Relaxed structures: Si3N4

In Si3N4, one Si atom in 12 (site 2 of 2) was replaced by Ge or Ce. All runs used one cell of 28 atoms, in which the atoms and the lattice relaxed.

Ce substituting for Si (site 2 of 2) in Si3N4 (P31c), 1 in 12, relaxed in PBE (VASP):
28
Lattice="0.033 0.062 5.6998 4.03 6.9036 0.0968 -4.0467 6.9132 0.0513" pbc="T T T"
Ce 2.601 7.822 0.403
N -0.024 4.557 0.932
Si 0.105 6.253 1.135
Si 1.413 3.564 1.158
Si -1.666 4.022 1.258
N 2.695 4.825 1.324
N -1.51 6.845 1.359
N -1.268 2.448 1.724
N 1.078 6.659 2.612
N 1.317 2.746 2.73
N -2.375 4.671 2.755
Si 2.659 5.797 2.828
Si -2.442 6.413 2.784
N 3.956 7.046 2.779
Si -0.239 1.939 2.973
N 0.077 9.277 3.745
Si 0.17 7.529 3.903
N -1.527 7.133 4.064
Si -1.539 9.92 4.052
Si 1.482 10.31 4.106
N -1.177 2.4 4.306
N -1.171 11.65 4.262
N 0.745 7.065 5.436
N -3.701 6.714 5.544
Si -2.216 7.541 5.618
N -2.226 9.347 5.617
N 1.225 11 5.726
Si -0.192 12.006 5.719
